Relaxed structures: Nb2Mn2FeAl

In Nb2Mn2FeAl, every Nb atom was replaced by V or Ta. Each began in the structure of Nb2Mn2FeAl, and the atoms and the lattice relaxed within its symmetry.

Nb2Mn2FeAl (Cmcm), spin-polarized, relaxed in PBEsol:
{"group": "Cmcm", "cell": {"a": 4.796, "b": 8.418, "c": 7.926}, "sites": [["Al", "4a", 0, 0, 0], ["Fe", "4c", 0, 0.1699, 0.75], ["Mn", "8g", 0.2373, 0.4121, 0.75], ["Nb", "8f", 0, 0.3333, 0.0649]]}

V2Mn2FeAl (Cmcm), held on the lattice of Nb2Mn2FeAl, spin-polarized, relaxed in PBEsol (doubtful):
{"group": "Cmcm", "cell": {"a": 4.795, "b": 8.418, "c": 7.925}, "sites": [["Al", "4a", 0, 0, 0], ["Fe", "4c", 0, 0.1701, 0.75], ["Mn", "8g", 0.2345, 0.41, 0.75], ["V", "8f", 0, 0.3326, 0.0651]]}
